Relaxed structures: Cs2NaInH6

In Cs2NaInH6, one Cs atom in 8 was replaced by Sr or Ba. All runs used one cell of 40 atoms, in which the atoms and the lattice relaxed.

Cs2NaInH6 (Fm-3m), relaxed in r2SCAN (our DFT code):
{"group": "Fm-3m", "cell": {"a": 8.855}, "sites": [["Cs", "8c", 0.25, 0.25, 0.25], ["H", "24e", 0, 0, 0.277], ["In", "4b", 0, 0, 0.5], ["Na", "4a", 0, 0, 0]]}

Cs2NaInH6 (Fm-3m), relaxed in PBE0 (our DFT code):
{"group": "Fm-3m", "cell": {"a": 8.862}, "sites": [["Cs", "8c", 0.25, 0.25, 0.25], ["H", "24e", 0, 0, 0.277], ["In", "4b", 0, 0, 0.5], ["Na", "4a", 0, 0, 0]]}

Cs2NaInH6 (Fm-3m), relaxed in HSE06 (our DFT code):
{"group": "Fm-3m", "cell": {"a": 8.87}, "sites": [["Cs", "8c", 0.25, 0.25, 0.25], ["H", "24e", 0, 0, 0.2771], ["In", "4b", 0, 0, 0.5], ["Na", "4a", 0, 0, 0]]}

Sr substituting for Cs in Cs2NaInH6 (Fm-3m), 1 in 8, spin-polarized, relaxed in r2SCAN (our DFT code):
{"group": "P-43m", "cell": {"a": 8.797}, "sites": [["Cs", "1b", 0.5, 0.5, 0.5], ["Cs", "3c", 0, 0.5, 0.5], ["Cs", "3d", 0, 0, 0.5], ["H", "12i", 0.0165, 0.2318, 0.2318], ["H", "12i", 0.2443, 0.2443, 0.4693], ["In", "4e", 0.2436, 0.2436, 0.2436], ["Na", "4e", 0.2493, 0.2493, 0.7507], ["Sr", "1a", 0, 0, 0]]}

Sr substituting for Cs in Cs2NaInH6 (Fm-3m), 1 in 8, spin-polarized, relaxed in PBEsol (our DFT code):
{"group": "P-43m", "cell": {"a": 8.676}, "sites": [["Cs", "1b", 0.5, 0.5, 0.5], ["Cs", "3c", 0, 0.5, 0.5], ["Cs", "3d", 0, 0, 0.5], ["H", "12i", 0.0147, 0.2314, 0.2314], ["H", "12i", 0.2445, 0.2445, 0.4717], ["In", "4e", 0.2436, 0.2436, 0.2436], ["Na", "4e", 0.2505, 0.2505, 0.7495], ["Sr", "1a", 0, 0, 0]]}

Sr substituting for Cs in Cs2NaInH6 (Fm-3m), 1 in 8, spin-polarized, relaxed in HSE06 (VASP):
{"group": "P-43m", "cell": {"a": 8.806}, "sites": [["Cs", "1b", 0.5, 0.5, 0.5], ["Cs", "3c", 0, 0.5, 0.5], ["Cs", "3d", 0, 0, 0.5], ["H", "12i", 0.0161, 0.2315, 0.2315], ["H", "12i", 0.2438, 0.2438, 0.4682], ["In", "4e", 0.2432, 0.2432, 0.2432], ["Na", "4e", 0.2492, 0.2492, 0.7508], ["Sr", "1a", 0, 0, 0]]}

Ba substituting for Cs in Cs2NaInH6 (Fm-3m), 1 in 8, relaxed in r2SCAN (our DFT code):
{"group": "P-43m", "cell": {"a": 8.836}, "sites": [["Ba", "1a", 0, 0, 0], ["Cs", "1b", 0.5, 0.5, 0.5], ["Cs", "3c", 0, 0.5, 0.5], ["Cs", "3d", 0, 0, 0.5], ["H", "12i", 0.0181, 0.2355, 0.2355], ["H", "12i", 0.2453, 0.2453, 0.4697], ["In", "4e", 0.2456, 0.2456, 0.2456], ["Na", "4e", 0.2508, 0.2508, 0.7492]]}

Ba substituting for Cs in Cs2NaInH6 (Fm-3m), 1 in 8, relaxed in PBEsol (our DFT code):
{"group": "P-43m", "cell": {"a": 8.712}, "sites": [["Ba", "1a", 0, 0, 0], ["Cs", "1b", 0.5, 0.5, 0.5], ["Cs", "3c", 0, 0.5, 0.5], ["Cs", "3d", 0, 0, 0.5], ["H", "12i", 0.0161, 0.2348, 0.2348], ["H", "12i", 0.2453, 0.2453, 0.4718], ["In", "4e", 0.2455, 0.2455, 0.2455], ["Na", "4e", 0.2515, 0.2515, 0.7485]]}

Ba substituting for Cs in Cs2NaInH6 (Fm-3m), 1 in 8, relaxed in HSE06 (our DFT code):
{"group": "P-43m", "cell": {"a": 8.852}, "sites": [["Ba", "1a", 0, 0, 0], ["Cs", "1b", 0.5, 0.5, 0.5], ["Cs", "3c", 0, 0.5, 0.5], ["Cs", "3d", 0, 0, 0.5], ["H", "12i", 0.0181, 0.2346, 0.2346], ["H", "12i", 0.2447, 0.2447, 0.4684], ["In", "4e", 0.2453, 0.2453, 0.2453], ["Na", "4e", 0.2501, 0.2501, 0.7499]]}
